Hf4GaSe8 (F-43m)

This crystal was built from Ti4GaS8 (F-43m) by replacing Ti by Hf, then replacing S by Se.

We optimised the atoms and lattice with plane-wave r2SCAN in our DFT code, keeping the symmetry. For comparison we relaxed it with the hybrid HSE06 (our DFT code), PBEsol (our DFT code) and the machine-learned potential SevenNet-0.

Computing times, on virtual CPUs of a shared AMD EPYC server
Method | k-points | One run
r2SCAN (our DFT code) | 5×5×5 | 75 s on 1 CPU
r2SCAN (VASP) | 5×5×5 | not given
PBEsol (our DFT code) | 5×5×5 | 40 s on 1 CPU
TPSS (VASP) | 5×5×5 | not given
MS1 (VASP) | 5×5×5 | not given
HSE06 (our DFT code) | 5×5×5 | 49 s on 12 CPUs
HSE12 (our DFT code) | 5×5×5 | 57 s on 12 CPUs
SevenNet-0 | n/a | under 1 s on 1 CPU
One run is the wall time to compute the 13-atom cell from scratch, at fixed geometry with those k-points, plus any analysis of its bands, orbitals and charges, which differs between methods.

HSE06 tends to make a metal's bands too wide and its moments too large, so a GGA is often nearer to measurement. The density of states is a broadened average over interpolated bands, and can be 20% or more from the value at the Fermi level itself.

{"space_group": "F-43m (No. 216)", "abc_angstrom": [10.776, 10.776, 10.776], "angles": [90, 90, 90], "sites": [["Se", "16e", 0.1317, 0.1317, 0.1317], ["Se", "16e", 0.1311, 0.1311, 0.6311], ["Hf", "16e", 0.1113, 0.1113, 0.3887], ["Ga", "4a", 0, 0, 0]]}

At 0 K, PBEsol finds no imaginary vibration at the zone centre.

Property | r2SCAN | HSE06 | PBEsol | SevenNet-0
Formation energy (eV/atom) | −1.326 | −1.301 | −1.157 | −1.184
Volume per atom (Å³) | 24.06 | 23.96 | 23.29 | 25.39
Bulk modulus (GPa) | n/a | n/a | 59 | 35
Density of states within 0.4 eV of E_F (states/eV per atom) | 0.42 | 0.34 | 0.42 | n/a
Shear modulus (GPa) | n/a | n/a | 26 | 11
Debye temperature from elasticity (K) | n/a | n/a | 213 | 139
Highest phonon at Γ (cm⁻¹) | n/a | n/a | 240 | 197

It has no band gap in r2SCAN, and the states at the Fermi level are mainly Hf d. It has none in HSE06 or HSE12 either.